Relaxed structures: C2H6N10S2

Hydrostatic pressure was applied to C2H6N10S2. The atoms and the lattice relaxed at each pressure.

C2H6N10S2 (P-1), relaxed in r2SCAN+D3(BJ) (our DFT code):
{"group": "P-1", "cell": {"a": 5.434, "b": 5.789, "c": 7.052, "alpha": 92.79, "beta": 94.84, "gamma": 108.66}, "sites": [["C", "2i", 0.0796, 0.9222, 0.0127], ["H", "2i", 0.2516, 0.3002, 0.479], ["H", "2i", 0.4399, 0.7206, 0.5521], ["H", "2i", 0.4991, 0.6397, 0.3334], ["N", "2i", 0.1627, 0.855, 0.1777], ["N", "2i", 0.1729, 0.8194, 0.8693], ["N", "2i", 0.304, 0.713, 0.1321], ["N", "2i", 0.3131, 0.6883, 0.9491], ["N", "2i", 0.4536, 0.3746, 0.5215], ["S", "2i", 0.1468, 0.8424, 0.6284]]}

C2H6N10S2 (P-1), relaxed in r2SCAN+D3(BJ)-ATM (our DFT code):
{"group": "P-1", "cell": {"a": 5.44, "b": 5.805, "c": 7.07, "alpha": 92.6, "beta": 94.99, "gamma": 108.56}, "sites": [["C", "2i", 0.0796, 0.9224, 0.0128], ["H", "2i", 0.2533, 0.2995, 0.4781], ["H", "2i", 0.4375, 0.7186, 0.553], ["H", "2i", 0.4977, 0.641, 0.3344], ["N", "2i", 0.1633, 0.8557, 0.1777], ["N", "2i", 0.1725, 0.8196, 0.8701], ["N", "2i", 0.3046, 0.714, 0.1327], ["N", "2i", 0.3131, 0.6891, 0.9502], ["N", "2i", 0.4549, 0.3746, 0.5209], ["S", "2i", 0.1458, 0.8421, 0.6296]]}

C2H6N10S2 (P-1), at 1.5 GPa, relaxed in r2SCAN+D3(BJ) (our DFT code):
{"group": "P-1", "cell": {"a": 5.394, "b": 5.66, "c": 6.877, "alpha": 95.6, "beta": 93.97, "gamma": 109.07}, "sites": [["C", "2i", 0.08, 0.921, 0.0109], ["H", "2i", 0.2347, 0.3132, 0.488], ["H", "2i", 0.4673, 0.7413, 0.5425], ["H", "2i", 0.4889, 0.3798, 0.6779], ["N", "2i", 0.157, 0.8489, 0.1769], ["N", "2i", 0.1794, 0.8195, 0.8607], ["N", "2i", 0.3006, 0.7045, 0.1248], ["N", "2i", 0.3171, 0.684, 0.9369], ["N", "2i", 0.4405, 0.3775, 0.5284], ["S", "2i", 0.1586, 0.8467, 0.6163]]}

C2H6N10S2 (P-1), at 1.5 GPa, relaxed in rVV10 (our DFT code):
{"group": "P-1", "cell": {"a": 5.456, "b": 5.675, "c": 6.894, "alpha": 96.9, "beta": 94.48, "gamma": 108.67}, "sites": [["C", "2i", 0.0801, 0.9208, 0.0097], ["H", "2i", 0.2342, 0.3169, 0.4912], ["H", "2i", 0.4726, 0.7461, 0.5403], ["H", "2i", 0.4926, 0.3886, 0.6821], ["N", "2i", 0.1562, 0.8471, 0.1759], ["N", "2i", 0.1805, 0.8203, 0.8574], ["N", "2i", 0.3006, 0.7015, 0.1216], ["N", "2i", 0.3186, 0.6826, 0.9319], ["N", "2i", 0.44, 0.3788, 0.5305], ["S", "2i", 0.1591, 0.8492, 0.6108]]}

C2H6N10S2 (P-1), at 1.5 GPa, relaxed in PBEsol+D3(BJ) (VASP):
{"group": "P-1", "cell": {"a": 5.414, "b": 5.608, "c": 6.724, "alpha": 97.76, "beta": 95.34, "gamma": 108.87}, "sites": [["C", "2i", 0.0808, 0.9212, 0.0097], ["H", "2i", 0.2322, 0.3099, 0.4898], ["H", "2i", 0.4679, 0.7475, 0.5469], ["H", "2i", 0.4962, 0.6157, 0.3155], ["N", "2i", 0.1594, 0.8469, 0.1787], ["N", "2i", 0.1816, 0.8209, 0.8536], ["N", "2i", 0.3045, 0.7032, 0.1222], ["N", "2i", 0.3212, 0.6846, 0.9288], ["N", "2i", 0.4431, 0.3783, 0.5284], ["S", "2i", 0.1586, 0.8513, 0.6058]]}

C2H6N10S2 (P-1), at 1.5 GPa, relaxed in r2SCAN+D3(BJ)-ATM (our DFT code):
{"group": "P-1", "cell": {"a": 5.394, "b": 5.678, "c": 6.891, "alpha": 95.35, "beta": 93.96, "gamma": 108.99}, "sites": [["C", "2i", 0.08, 0.9211, 0.0109], ["H", "2i", 0.2357, 0.3126, 0.4873], ["H", "2i", 0.4652, 0.7397, 0.543], ["H", "2i", 0.4891, 0.3783, 0.6769], ["N", "2i", 0.1573, 0.8494, 0.1768], ["N", "2i", 0.1791, 0.8197, 0.8613], ["N", "2i", 0.3008, 0.7054, 0.1252], ["N", "2i", 0.3169, 0.6846, 0.9376], ["N", "2i", 0.4412, 0.3774, 0.5279], ["S", "2i", 0.158, 0.8466, 0.6173]]}

C2H6N10S2 (P-1), at 1.5 GPa, relaxed in HSE06+D3(BJ) (our DFT code):
{"group": "P-1", "cell": {"a": 5.377, "b": 5.666, "c": 6.931, "alpha": 94.55, "beta": 94.78, "gamma": 108.16}, "sites": [["C", "2i", 0.0808, 0.9203, 0.0111], ["H", "2i", 0.2409, 0.311, 0.4861], ["H", "2i", 0.4595, 0.7362, 0.5444], ["H", "2i", 0.4951, 0.3744, 0.6749], ["N", "2i", 0.1617, 0.8486, 0.1757], ["N", "2i", 0.1775, 0.8183, 0.8641], ["N", "2i", 0.3044, 0.7047, 0.1257], ["N", "2i", 0.3162, 0.6838, 0.9404], ["N", "2i", 0.4457, 0.3779, 0.5267], ["S", "2i", 0.1531, 0.8463, 0.6209]]}

C2H6N10S2 (P-1), at 3 GPa, relaxed in r2SCAN+D3(BJ) (our DFT code):
{"group": "P-1", "cell": {"a": 5.388, "b": 5.575, "c": 6.756, "alpha": 98.96, "beta": 94.12, "gamma": 109.37}, "sites": [["C", "2i", 0.0803, 0.9206, 0.0085], ["H", "2i", 0.2281, 0.3155, 0.4883], ["H", "2i", 0.4757, 0.7508, 0.533], ["H", "2i", 0.4815, 0.4029, 0.6866], ["N", "2i", 0.1537, 0.845, 0.1742], ["N", "2i", 0.1839, 0.8207, 0.8526], ["N", "2i", 0.2987, 0.6995, 0.116], ["N", "2i", 0.3202, 0.6825, 0.9246], ["N", "2i", 0.4362, 0.381, 0.532], ["S", "2i", 0.1638, 0.8506, 0.6061]]}

C2H6N10S2 (P-1), at 3 GPa, relaxed in rVV10 (our DFT code):
{"group": "P-1", "cell": {"a": 5.478, "b": 5.557, "c": 6.794, "alpha": 100.03, "beta": 95.12, "gamma": 108.9}, "sites": [["C", "2i", 0.0807, 0.9204, 0.0079], ["H", "2i", 0.2301, 0.3179, 0.4913], ["H", "2i", 0.481, 0.7563, 0.5358], ["H", "2i", 0.4906, 0.4059, 0.6888], ["N", "2i", 0.1547, 0.844, 0.1739], ["N", "2i", 0.1839, 0.8206, 0.851], ["N", "2i", 0.3004, 0.6971, 0.1148], ["N", "2i", 0.3215, 0.6807, 0.9223], ["N", "2i", 0.4373, 0.3806, 0.5325], ["S", "2i", 0.1619, 0.851, 0.6027]]}

C2H6N10S2 (P-1), at 3 GPa, relaxed in PBEsol+D3(BJ) (VASP):
{"group": "P-1", "cell": {"a": 5.444, "b": 5.454, "c": 6.637, "alpha": 100.7, "beta": 96.2, "gamma": 108.86}, "sites": [["C", "2i", 0.0815, 0.9204, 0.0082], ["H", "2i", 0.2267, 0.3161, 0.4914], ["H", "2i", 0.4854, 0.7629, 0.5485], ["H", "2i", 0.4971, 0.6053, 0.3109], ["N", "2i", 0.1586, 0.8432, 0.1772], ["N", "2i", 0.1852, 0.8202, 0.8483], ["N", "2i", 0.3053, 0.6975, 0.1167], ["N", "2i", 0.325, 0.6811, 0.9209], ["N", "2i", 0.4382, 0.3787, 0.5289], ["S", "2i", 0.1616, 0.8513, 0.5988]]}

C2H6N10S2 (P-1), at 3 GPa, relaxed in r2SCAN+D3(BJ)-ATM (our DFT code):
{"group": "P-1", "cell": {"a": 5.386, "b": 5.593, "c": 6.765, "alpha": 98.68, "beta": 94.01, "gamma": 109.38}, "sites": [["C", "2i", 0.0802, 0.9206, 0.0086], ["H", "2i", 0.2287, 0.315, 0.4884], ["H", "2i", 0.4741, 0.7493, 0.5328], ["H", "2i", 0.4814, 0.402, 0.6862], ["N", "2i", 0.1535, 0.8453, 0.1741], ["N", "2i", 0.1835, 0.8208, 0.853], ["N", "2i", 0.2984, 0.7, 0.1162], ["N", "2i", 0.3196, 0.6829, 0.9251], ["N", "2i", 0.4366, 0.381, 0.532], ["S", "2i", 0.1635, 0.8506, 0.6067]]}

C2H6N10S2 (P-1), at 3 GPa, relaxed in HSE06+D3(BJ) (our DFT code):
{"group": "P-1", "cell": {"a": 5.363, "b": 5.565, "c": 6.792, "alpha": 97.5, "beta": 94.71, "gamma": 108.52}, "sites": [["C", "2i", 0.0812, 0.9196, 0.0092], ["H", "2i", 0.232, 0.3179, 0.4912], ["H", "2i", 0.475, 0.749, 0.5372], ["H", "2i", 0.491, 0.3937, 0.6838], ["N", "2i", 0.1577, 0.8438, 0.1741], ["N", "2i", 0.1825, 0.8191, 0.8565], ["N", "2i", 0.3018, 0.6985, 0.1183], ["N", "2i", 0.3194, 0.6814, 0.9293], ["N", "2i", 0.4394, 0.3811, 0.5312], ["S", "2i", 0.1603, 0.8502, 0.6106]]}

C2H6N10S2 (P-1), at 4.5 GPa, relaxed in r2SCAN+D3(BJ) (our DFT code):
{"group": "P-1", "cell": {"a": 5.425, "b": 5.442, "c": 6.698, "alpha": 101.23, "beta": 95.57, "gamma": 109.13}, "sites": [["C", "2i", 0.0814, 0.9201, 0.0078], ["H", "2i", 0.226, 0.319, 0.4894], ["H", "2i", 0.4884, 0.7624, 0.5395], ["H", "2i", 0.4896, 0.4065, 0.6881], ["N", "2i", 0.1551, 0.8428, 0.1737], ["N", "2i", 0.1862, 0.82, 0.8498], ["N", "2i", 0.3011, 0.6955, 0.1132], ["N", "2i", 0.3234, 0.6795, 0.9205], ["N", "2i", 0.4348, 0.3803, 0.5307], ["S", "2i", 0.1647, 0.8515, 0.6025]]}

C2H6N10S2 (P-1), at 4.5 GPa, relaxed in rVV10 (our DFT code):
{"group": "P-1", "cell": {"a": 5.439, "b": 5.504, "c": 6.737, "alpha": 96.13, "beta": 101.94, "gamma": 108.77}, "sites": [["C", "2i", 0.0801, 0.9185, 0.9926], ["H", "2i", 0.2329, 0.5071, 0.4596], ["H", "2i", 0.3216, 0.2276, 0.4912], ["H", "2i", 0.4098, 0.4937, 0.6905], ["N", "2i", 0.1579, 0.8444, 0.8263], ["N", "2i", 0.1804, 0.8141, 0.1515], ["N", "2i", 0.3066, 0.698, 0.8873], ["N", "2i", 0.3222, 0.6758, 0.0811], ["N", "2i", 0.38, 0.435, 0.5315], ["S", "2i", 0.1489, 0.837, 0.4008]]}

C2H6N10S2 (P-1), at 4.5 GPa, relaxed in PBEsol+D3(BJ) (VASP):
{"group": "P-1", "cell": {"a": 5.334, "b": 5.472, "c": 6.59, "alpha": 97.09, "beta": 102.74, "gamma": 108.74}, "sites": [["C", "2i", 0.0806, 0.9181, 0.9929], ["H", "2i", 0.227, 0.5069, 0.4482], ["H", "2i", 0.3165, 0.2256, 0.4909], ["H", "2i", 0.4003, 0.5049, 0.6916], ["N", "2i", 0.1598, 0.8411, 0.8242], ["N", "2i", 0.1812, 0.8136, 0.1551], ["N", "2i", 0.3071, 0.6935, 0.8872], ["N", "2i", 0.3226, 0.6732, 0.0842], ["N", "2i", 0.3778, 0.4372, 0.5283], ["S", "2i", 0.1495, 0.839, 0.4053]]}

C2H6N10S2 (P-1), at 4.5 GPa, relaxed in r2SCAN+D3(BJ)-ATM (our DFT code):
{"group": "P-1", "cell": {"a": 5.426, "b": 5.454, "c": 6.709, "alpha": 100.95, "beta": 95.44, "gamma": 109.12}, "sites": [["C", "2i", 0.0813, 0.9202, 0.0079], ["H", "2i", 0.2265, 0.3187, 0.4893], ["H", "2i", 0.4872, 0.7612, 0.5394], ["H", "2i", 0.4892, 0.4052, 0.6876], ["N", "2i", 0.1553, 0.8433, 0.1738], ["N", "2i", 0.1857, 0.82, 0.8502], ["N", "2i", 0.3014, 0.6964, 0.1136], ["N", "2i", 0.3231, 0.6801, 0.9211], ["N", "2i", 0.4351, 0.3802, 0.5307], ["S", "2i", 0.1643, 0.8513, 0.6032]]}

C2H6N10S2 (P-1), at 6 GPa, relaxed in r2SCAN+D3(BJ) (our DFT code):
{"group": "P-1", "cell": {"a": 5.345, "b": 5.446, "c": 6.657, "alpha": 96.5, "beta": 102.85, "gamma": 108.95}, "sites": [["C", "2i", 0.0804, 0.918, 0.9929], ["H", "2i", 0.2298, 0.5056, 0.4568], ["H", "2i", 0.3191, 0.2255, 0.4892], ["H", "2i", 0.4103, 0.4938, 0.6898], ["N", "2i", 0.1593, 0.8435, 0.8271], ["N", "2i", 0.1812, 0.8131, 0.1529], ["N", "2i", 0.3079, 0.6969, 0.8896], ["N", "2i", 0.3231, 0.6748, 0.0834], ["N", "2i", 0.3795, 0.4347, 0.5299], ["S", "2i", 0.1482, 0.836, 0.4006]]}

C2H6N10S2 (P-1), at 6 GPa, relaxed in rVV10 (our DFT code):
{"group": "P-1", "cell": {"a": 5.355, "b": 5.514, "c": 6.697, "alpha": 96.87, "beta": 103.41, "gamma": 108.69}, "sites": [["C", "2i", 0.0807, 0.9183, 0.9933], ["H", "2i", 0.2265, 0.5023, 0.4567], ["H", "2i", 0.3216, 0.2268, 0.4907], ["H", "2i", 0.4141, 0.4967, 0.6925], ["N", "2i", 0.1603, 0.8445, 0.827], ["N", "2i", 0.1808, 0.8128, 0.1537], ["N", "2i", 0.3096, 0.6965, 0.8898], ["N", "2i", 0.3242, 0.6738, 0.0845], ["N", "2i", 0.3796, 0.4348, 0.531], ["S", "2i", 0.1486, 0.8371, 0.4033]]}

C2H6N10S2 (P-1), at 6 GPa, relaxed in PBEsol+D3(BJ) (VASP):
{"group": "P-1", "cell": {"a": 5.242, "b": 5.482, "c": 6.559, "alpha": 97.78, "beta": 104.08, "gamma": 108.59}, "sites": [["C", "2i", 0.0817, 0.9181, 0.9937], ["H", "2i", 0.2192, 0.5009, 0.4456], ["H", "2i", 0.3175, 0.2245, 0.4904], ["H", "2i", 0.4041, 0.5064, 0.6934], ["N", "2i", 0.1631, 0.8412, 0.8254], ["N", "2i", 0.1822, 0.8124, 0.1572], ["N", "2i", 0.3114, 0.6923, 0.8897], ["N", "2i", 0.3254, 0.6711, 0.0872], ["N", "2i", 0.3771, 0.4363, 0.5277], ["S", "2i", 0.1494, 0.8391, 0.4077]]}

C2H6N10S2 (P-1), at 6 GPa, relaxed in r2SCAN+D3(BJ)-ATM (our DFT code):
{"group": "P-1", "cell": {"a": 5.354, "b": 5.448, "c": 6.664, "alpha": 96.44, "beta": 102.73, "gamma": 108.92}, "sites": [["C", "2i", 0.0804, 0.9181, 0.993], ["H", "2i", 0.2307, 0.5066, 0.4572], ["H", "2i", 0.319, 0.2259, 0.489], ["H", "2i", 0.41, 0.4936, 0.6895], ["N", "2i", 0.1589, 0.8435, 0.8272], ["N", "2i", 0.1811, 0.8133, 0.1527], ["N", "2i", 0.3073, 0.6969, 0.8895], ["N", "2i", 0.3227, 0.675, 0.0831], ["N", "2i", 0.3796, 0.4349, 0.5299], ["S", "2i", 0.1481, 0.8361, 0.4002]]}

C2H6N10S2 (P-1), at 6 GPa, relaxed in HSE06+D3(BJ) (our DFT code):
{"group": "P-1", "cell": {"a": 5.338, "b": 5.421, "c": 6.662, "alpha": 96.47, "beta": 101.97, "gamma": 108.46}, "sites": [["C", "2i", 0.081, 0.9171, 0.9927], ["H", "2i", 0.2319, 0.5075, 0.4593], ["H", "2i", 0.3211, 0.2275, 0.4906], ["H", "2i", 0.4089, 0.4944, 0.6897], ["N", "2i", 0.1594, 0.841, 0.8274], ["N", "2i", 0.1821, 0.8135, 0.1509], ["N", "2i", 0.3078, 0.695, 0.8891], ["N", "2i", 0.3229, 0.6753, 0.0816], ["N", "2i", 0.3811, 0.436, 0.5307], ["S", "2i", 0.1481, 0.8374, 0.3988]]}
